Relaxed structures: La2AlCd

In La2AlCd, a fraction x of the Cd atoms was replaced by Zn. Every composition used one cell of 12 atoms with 3 of these sites, and the atoms and the lattice relaxed.

La2AlCd (Cmmm), relaxed in r2SCAN (our DFT code):
{"group": "Cmmm", "cell": {"a": 5.379, "b": 5.381, "c": 8.016}, "sites": [["Al", "2b", 0, 0.5, 0], ["Cd", "2c", 0, 0.5, 0.5], ["La", "4k", 0, 0, 0.2368]]}

La2AlCd (Cmmm), relaxed in PBEsol (our DFT code):
{"group": "Cmmm", "cell": {"a": 5.251, "b": 5.252, "c": 7.975}, "sites": [["Al", "2b", 0, 0.5, 0], ["Cd", "2c", 0, 0.5, 0.5], ["La", "4k", 0, 0, 0.2379]]}

La2AlCd (Cmmm), relaxed in vdW-DF3-opt2 (Quantum ESPRESSO):
{"group": "Cmmm", "cell": {"a": 5.309, "b": 5.31, "c": 8.011}, "sites": [["Al", "2b", 0, 0.5, 0], ["Cd", "2c", 0, 0.5, 0.5], ["La", "4k", 0, 0, 0.2378]]}

La2AlCd (Cmmm), relaxed in r2SCAN+D4+SOC (our DFT code):
{"group": "Cmmm", "cell": {"a": 5.356, "b": 5.357, "c": 7.992}, "sites": [["Al", "2b", 0, 0.5, 0], ["Cd", "2c", 0, 0.5, 0.5], ["La", "4k", 0, 0, 0.2371]]}

La2AlCd (Cmmm), relaxed in HSE06 (our DFT code):
{"group": "Cmmm", "cell": {"a": 5.386, "b": 5.388, "c": 8.028}, "sites": [["Al", "2b", 0, 0.5, 0], ["Cd", "2c", 0, 0.5, 0.5], ["La", "4k", 0, 0, 0.2358]]}

La6Al3ZnCd2 (Cmmm), relaxed in PBEsol (our DFT code):
{"group": "Cmmm", "cell": {"a": 5.24, "b": 15.727, "c": 7.847}, "sites": [["Al", "2b", 0, 0.5, 0], ["Al", "4i", 0, 0.1681, 0], ["Cd", "4j", 0, 0.1693, 0.5], ["La", "4k", 0, 0, 0.244], ["La", "8n", 0, 0.3366, 0.242], ["Zn", "2c", 0, 0.5, 0.5]]}

La6Al3ZnCd2 (Cmmm), relaxed in vdW-DF3-opt2 (Quantum ESPRESSO):
{"group": "Cmmm", "cell": {"a": 5.294, "b": 15.889, "c": 7.888}, "sites": [["Al", "2b", 0, 0.5, 0], ["Al", "4i", 0, 0.1681, 0], ["Cd", "4j", 0, 0.1691, 0.5], ["La", "4k", 0, 0, 0.2439], ["La", "8n", 0, 0.3365, 0.2419], ["Zn", "2c", 0, 0.5, 0.5]]}

La6Al3ZnCd2 (Cmmm), relaxed in r2SCAN+D4+SOC (our DFT code):
{"group": "Cmmm", "cell": {"a": 5.335, "b": 16.011, "c": 7.895}, "sites": [["Al", "2b", 0, 0.5, 0], ["Al", "4i", 0, 0.1683, 0], ["Cd", "4j", 0, 0.1695, 0.5], ["La", "4k", 0, 0, 0.2427], ["La", "8n", 0, 0.3368, 0.241], ["Zn", "2c", 0, 0.5, 0.5]]}

La6Al3ZnCd2 (Cmmm), relaxed in HSE06 (our DFT code):
{"group": "Cmmm", "cell": {"a": 5.367, "b": 16.106, "c": 7.938}, "sites": [["Al", "2b", 0, 0.5, 0], ["Al", "4i", 0, 0.1679, 0], ["Cd", "4j", 0, 0.1691, 0.5], ["La", "4k", 0, 0, 0.2408], ["La", "8n", 0, 0.3362, 0.2393], ["Zn", "2c", 0, 0.5, 0.5]]}

La6Al3Zn2Cd (Cmmm), relaxed in PBEsol (our DFT code):
{"group": "Cmmm", "cell": {"a": 5.22, "b": 15.669, "c": 7.727}, "sites": [["Al", "2b", 0, 0.5, 0], ["Al", "4i", 0, 0.1652, 0], ["Cd", "2c", 0, 0.5, 0.5], ["La", "4k", 0, 0, 0.2465], ["La", "8n", 0, 0.3297, 0.2494], ["Zn", "4j", 0, 0.1639, 0.5]]}

La6Al3Zn2Cd (Cmmm), relaxed in r2SCAN+D4+SOC (our DFT code):
{"group": "Cmmm", "cell": {"a": 5.301, "b": 15.908, "c": 7.821}, "sites": [["Al", "2b", 0, 0.5, 0], ["Al", "4i", 0, 0.1651, 0], ["Cd", "2c", 0, 0.5, 0.5], ["La", "4k", 0, 0, 0.2453], ["La", "8n", 0, 0.3297, 0.2478], ["Zn", "4j", 0, 0.1638, 0.5]]}

La2AlZn (Cmmm), relaxed in r2SCAN (our DFT code):
{"group": "Cmmm", "cell": {"a": 5.28, "b": 5.284, "c": 7.768}, "sites": [["Al", "2b", 0, 0.5, 0], ["La", "4k", 0, 0, 0.2537], ["Zn", "2c", 0, 0.5, 0.5]]}

La2AlZn (Cmmm), relaxed in PBEsol (our DFT code):
{"group": "Cmmm", "cell": {"a": 5.191, "b": 5.196, "c": 7.609}, "sites": [["Al", "2b", 0, 0.5, 0], ["La", "4k", 0, 0, 0.2554], ["Zn", "2c", 0, 0.5, 0.5]]}

La2AlZn (Cmmm), relaxed in r2SCAN+D4+SOC (our DFT code):
{"group": "Cmmm", "cell": {"a": 5.26, "b": 5.264, "c": 7.738}, "sites": [["Al", "2b", 0, 0.5, 0], ["La", "4k", 0, 0, 0.2539], ["Zn", "2c", 0, 0.5, 0.5]]}

La2AlZn (Cmmm), relaxed in HSE06 (our DFT code):
{"group": "Cmmm", "cell": {"a": 5.297, "b": 5.3, "c": 7.799}, "sites": [["Al", "2b", 0, 0.5, 0], ["La", "4k", 0, 0, 0.2491], ["Zn", "2c", 0, 0.5, 0.5]]}
